Crystal record: VNi9Ga2 (P4/mmm)

The starting structure is that of TaNi9Al2 (P4/mmm), with Al replaced by Ga, and Ta replaced by V.

VASP relaxed the atoms and the lattice in PBE, with PBE PAW potentials (V_pv, Ni_pv, Ga_d), a 520 eV cutoff, Gaussian smearing of 0.1 eV and 8×8×3 k-points along the computed cell's own vectors. The spins are collinear and spin–orbit coupling is left out, so no moment has an orbital part. An atom's moment is the part within a sphere round it, so the atoms' moments needn't add up to the cell's.

Computing times, on virtual CPUs of a shared server
Method | k-points | Work | Runs | Total CPU time
PBE (VASP) | 8×8×3 | 1 cell of 12 atoms, relaxed | 6 | 9.7 h
A total includes any relaxation, mostly from another method's geometry, and further runs for band edges, spin states, other properties or references, whose cells and meshes can differ.

The PBE formation energy is against the pure elements, each relaxed by the same method, and has no fitted corrections. In a test on known compounds, such values lay typically 0.05 eV per atom from measured enthalpies, and over 0.18 in one case of ten. It doesn't show whether the crystal is stable against other compounds.

The crystal is tetragonal, P4/mmm (No. 123), with a = 3.569 Å, c = 10.651 Å. These and the sites are of the conventional cell, and the computed one has 12 atoms.

Element | Site | Position | Spin moment in PBE (μB)
V | 1a | 0, 0, 0 | 0.00
Ni | 1c | 1/2, 1/2, 0 | 0.00
Ni | 2h | 1/2, 1/2, 0.3317 | 0.00
Ni | 4i | 0, 1/2, 0.1619 | 0.00
Ni | 2e | 0, 1/2, 1/2 | 0.00
Ga | 2g | 0, 0, 0.3344 | 0.00

Property | Method and value
Net spin moment of the 12-atom cell | PBE gives 0.02 μB
Formation energy | PBE gives −0.300 eV/atom
Volume | PBE gives 11.31 Å³ per atom

In PBE the state given has no atom with a moment of 0.1 μB or more, and no gap or one of under 0.1 eV. Its spins started with sizes of 2.5 μB on V and 1.5 μB on Ni. The crystal was first relaxed from a start with parallel spins, and two other patterns of signs were then tried at that geometry. Both ended with much the same moments as the first. An order that wasn't tried may lie lower. The relaxation kept the symmetry of the atoms and their starting spins. Any distortions of under 0.02 Å were then averaged out.